Relaxed structures: Ag6As2O6SeS

In Ag6As2O6SeS, every Ag atom was replaced by Li, Cu or Au. Each began in the structure of Ag6As2O6SeS, and the atoms and the lattice relaxed within its symmetry.

Ag6As2O6SeS (R3), relaxed in AM05 (VASP):
{"group": "R3", "cell": {"a": 8.782, "c": 12.871}, "sites": [["Ag", "9b", 0.0315, 0.4408, 0.6891], ["Ag", "9b", 0.0402, 0.6193, 0.1617], ["As", "3a", 0, 0, 0.0563], ["As", "3a", 0, 0, 0.5283], ["O", "9b", 0.0663, 0.1834, 0.2756], ["O", "9b", 0.0957, 0.8898, 0.7737], ["S", "3a", 0, 0, 0.2369], ["Se", "3a", 0, 0, 0.7232]]}

Ag6As2O6SeS (R3), relaxed in rMS-RPBEl (VASP):
{"group": "R3", "cell": {"a": 9.149, "c": 13.291}, "sites": [["Ag", "9b", 0.0388, 0.4775, 0.687], ["Ag", "9b", 0.0451, 0.5961, 0.1607], ["As", "3a", 0, 0, 0.0628], ["As", "3a", 0, 0, 0.5332], ["O", "9b", 0.0338, 0.1688, 0.2751], ["O", "9b", 0.0683, 0.8724, 0.7723], ["S", "3a", 0, 0, 0.2391], ["Se", "3a", 0, 0, 0.7248]]}

Ag6As2O6SeS (R3), relaxed in HSE06 (our DFT code):
{"group": "R3", "cell": {"a": 8.963, "c": 12.784}, "sites": [["Ag", "9b", 0.0361, 0.4412, 0.6793], ["Ag", "9b", 0.0369, 0.6115, 0.1708], ["As", "3a", 0, 0, 0.0541], ["As", "3a", 0, 0, 0.5353], ["O", "9b", 0.0645, 0.178, 0.2728], ["O", "9b", 0.0871, 0.8891, 0.7755], ["S", "3a", 0, 0, 0.2343], ["Se", "3a", 0, 0, 0.7267]]}

Ag6As2O6SeS (R3), relaxed in HISS+SOC (our DFT code):
{"group": "R3", "cell": {"a": 8.884, "c": 12.605}, "sites": [["Ag", "9b", 0.0358, 0.4284, 0.679], ["Ag", "9b", 0.0361, 0.6222, 0.173], ["As", "3a", 0, 0, 0.0519], ["As", "3a", 0, 0, 0.5346], ["O", "9b", 0.0716, 0.1792, 0.2723], ["O", "9b", 0.0929, 0.8949, 0.7757], ["S", "3a", 0, 0, 0.2328], ["Se", "3a", 0, 0, 0.7261]]}

Li6As2O6SeS (R3), relaxed in PBEsol (our DFT code):
{"group": "R3", "cell": {"a": 8.13, "c": 12.101}, "sites": [["As", "3a", 0, 0, 0.0243], ["As", "3a", 0, 0, 0.5117], ["Li", "9b", 0.0673, 0.691, 0.5437], ["Li", "9b", 0.0683, 0.363, 0.0425], ["O", "9b", 0.1985, 0.1115, 0.2541], ["O", "9b", 0.2042, 0.4501, 0.427], ["S", "3a", 0, 0, 0.207], ["Se", "3a", 0, 0, 0.7008]]}

Li6As2O6SeS (R3), relaxed in HSE06 (our DFT code):
{"group": "R3", "cell": {"a": 8.125, "c": 12.315}, "sites": [["As", "3a", 0, 0, 0.03], ["As", "3a", 0, 0, 0.5179], ["Li", "9b", 0.0657, 0.6899, 0.5393], ["Li", "9b", 0.0679, 0.3639, 0.0399], ["O", "9b", 0.1964, 0.1136, 0.255], ["O", "9b", 0.2028, 0.4533, 0.4274], ["S", "3a", 0, 0, 0.2095], ["Se", "3a", 0, 0, 0.7032]]}

Li6As2O6SeS (R3), relaxed in HISS+SOC (our DFT code):
{"group": "R3", "cell": {"a": 8.107, "c": 12.242}, "sites": [["As", "3a", 0, 0, 0.0296], ["As", "3a", 0, 0, 0.5175], ["Li", "9b", 0.0671, 0.6895, 0.5401], ["Li", "9b", 0.0693, 0.3658, 0.0409], ["O", "9b", 0.1955, 0.1126, 0.2545], ["O", "9b", 0.2039, 0.4548, 0.4267], ["S", "3a", 0, 0, 0.2092], ["Se", "3a", 0, 0, 0.7027]]}

Cu6As2O6SeS (R3), unstable to distortion according to a learned potential, relaxed in PBEsol (our DFT code):
{"group": "R3", "cell": {"a": 7.669, "c": 16.361}, "sites": [["As", "3a", 0, 0, 0.1257], ["As", "3a", 0, 0, 0.4959], ["Cu", "9b", 0.0101, 0.4021, 0.7449], ["Cu", "9b", 0.0301, 0.6201, 0.1215], ["O", "9b", 0.1005, 0.8691, 0.7271], ["O", "9b", 0.1539, 0.4739, 0.9651], ["S", "3a", 0, 0, 0.2716], ["Se", "3a", 0, 0, 0.6764]]}

Cu6As2O6SeS (R3), unstable to distortion according to a learned potential, relaxed in HSE06 (our DFT code) (doubtful: it relaxed to a cell whose proportions differ from the given one's by over 8%):
{"group": "R3", "cell": {"a": 7.998, "c": 14.966}, "sites": [["As", "3a", 0, 0, 0.1152], ["As", "3a", 0, 0, 0.5045], ["Cu", "9b", 0.0295, 0.4157, 0.7369], ["Cu", "9b", 0.0362, 0.6226, 0.1296], ["O", "9b", 0.0063, 0.1789, 0.2996], ["O", "9b", 0.0829, 0.8647, 0.7266], ["S", "3a", 0, 0, 0.2686], ["Se", "3a", 0, 0, 0.6792]]}

Au6As2O6SeS (R3), relaxed in PBEsol (our DFT code):
{"group": "R3", "cell": {"a": 8.867, "c": 13.18}, "sites": [["As", "3a", 0, 0, 0.0574], ["As", "3a", 0, 0, 0.5309], ["Au", "9b", 0.0437, 0.4889, 0.6775], ["Au", "9b", 0.0484, 0.5951, 0.163], ["O", "9b", 0.0296, 0.1725, 0.2721], ["O", "9b", 0.0672, 0.8675, 0.7834], ["S", "3a", 0, 0, 0.2359], ["Se", "3a", 0, 0, 0.733]]}

Au6As2O6SeS (R3), relaxed in AM05 (VASP):
{"group": "R3", "cell": {"a": 8.969, "c": 13.377}, "sites": [["As", "3a", 0, 0, 0.0602], ["As", "3a", 0, 0, 0.5294], ["Au", "9b", 0.0464, 0.4972, 0.6798], ["Au", "9b", 0.0513, 0.5927, 0.1607], ["O", "9b", 0.0151, 0.1646, 0.2725], ["O", "9b", 0.0579, 0.8619, 0.7824], ["S", "3a", 0, 0, 0.2373], ["Se", "3a", 0, 0, 0.7323]]}

Au6As2O6SeS (R3), relaxed in rMS-RPBEl (VASP):
{"group": "R3", "cell": {"a": 9.106, "c": 13.834}, "sites": [["As", "3a", 0, 0, 0.0656], ["As", "3a", 0, 0, 0.5257], ["Au", "9b", 0.0499, 0.5057, 0.6849], ["Au", "9b", 0.0548, 0.5891, 0.1571], ["O", "9b", 0.0009, 0.1563, 0.2719], ["O", "9b", 0.0494, 0.8576, 0.7807], ["S", "3a", 0, 0, 0.2389], ["Se", "3a", 0, 0, 0.7314]]}

Au6As2O6SeS (R3), relaxed in HSE06 (our DFT code):
{"group": "R3", "cell": {"a": 9.064, "c": 13.34}, "sites": [["As", "3a", 0, 0, 0.0606], ["As", "3a", 0, 0, 0.5383], ["Au", "9b", 0.0493, 0.4927, 0.6767], ["Au", "9b", 0.0503, 0.5813, 0.1666], ["O", "9b", 0.0139, 0.161, 0.2706], ["O", "9b", 0.0452, 0.8575, 0.779], ["S", "3a", 0, 0, 0.236], ["Se", "3a", 0, 0, 0.7318]]}

Au6As2O6SeS (R3), relaxed in HISS+SOC (our DFT code):
{"group": "R3", "cell": {"a": 9.012, "c": 13.192}, "sites": [["As", "3a", 0, 0, 0.0599], ["As", "3a", 0, 0, 0.5392], ["Au", "9b", 0.0488, 0.4908, 0.6757], ["Au", "9b", 0.0496, 0.5813, 0.1676], ["O", "9b", 0.0128, 0.1599, 0.2705], ["O", "9b", 0.0434, 0.8572, 0.7794], ["S", "3a", 0, 0, 0.2351], ["Se", "3a", 0, 0, 0.7317]]}

Au6As2O6SeS (R3), held on the lattice of Ag6As2O6SeS, relaxed in r2SCAN (our DFT code):
{"group": "R3", "cell": {"a": 8.808, "c": 12.514}, "sites": [["As", "3a", 0, 0, 0.0511], ["As", "3a", 0, 0, 0.5323], ["Au", "9b", 0.0446, 0.4695, 0.6732], ["Au", "9b", 0.0458, 0.5938, 0.1673], ["O", "9b", 0.0499, 0.1786, 0.2738], ["O", "9b", 0.0737, 0.8729, 0.7836], ["S", "3a", 0, 0, 0.2357], ["Se", "3a", 0, 0, 0.7328]]}

Au6As2O6SeS (R3), held on the lattice of Ag6As2O6SeS, relaxed in PBEsol (our DFT code):
{"group": "R3", "cell": {"a": 8.707, "c": 12.574}, "sites": [["As", "3a", 0, 0, 0.0509], ["As", "3a", 0, 0, 0.5302], ["Au", "9b", 0.0411, 0.4697, 0.6747], ["Au", "9b", 0.0441, 0.598, 0.1662], ["O", "9b", 0.0526, 0.1822, 0.2738], ["O", "9b", 0.0808, 0.8754, 0.7844], ["S", "3a", 0, 0, 0.235], ["Se", "3a", 0, 0, 0.7321]]}

Au6As2O6SeS (R3), held on the lattice of Ag6As2O6SeS, relaxed in HSE06 (our DFT code):
{"group": "R3", "cell": {"a": 8.969, "c": 12.781}, "sites": [["As", "3a", 0, 0, 0.0551], ["As", "3a", 0, 0, 0.5359], ["Au", "9b", 0.0469, 0.4808, 0.6743], ["Au", "9b", 0.0479, 0.5861, 0.1673], ["O", "9b", 0.0314, 0.1693, 0.2727], ["O", "9b", 0.0567, 0.8641, 0.7811], ["S", "3a", 0, 0, 0.2359], ["Se", "3a", 0, 0, 0.7323]]}

Au6As2O6SeS (R3), held on the lattice of Ag6As2O6SeS, relaxed in HISS+SOC (our DFT code):
{"group": "R3", "cell": {"a": 8.882, "c": 12.605}, "sites": [["As", "3a", 0, 0, 0.0542], ["As", "3a", 0, 0, 0.5362], ["Au", "9b", 0.0461, 0.4757, 0.6734], ["Au", "9b", 0.0467, 0.5877, 0.1682], ["O", "9b", 0.0342, 0.1703, 0.273], ["O", "9b", 0.058, 0.8654, 0.7814], ["S", "3a", 0, 0, 0.2353], ["Se", "3a", 0, 0, 0.7319]]}
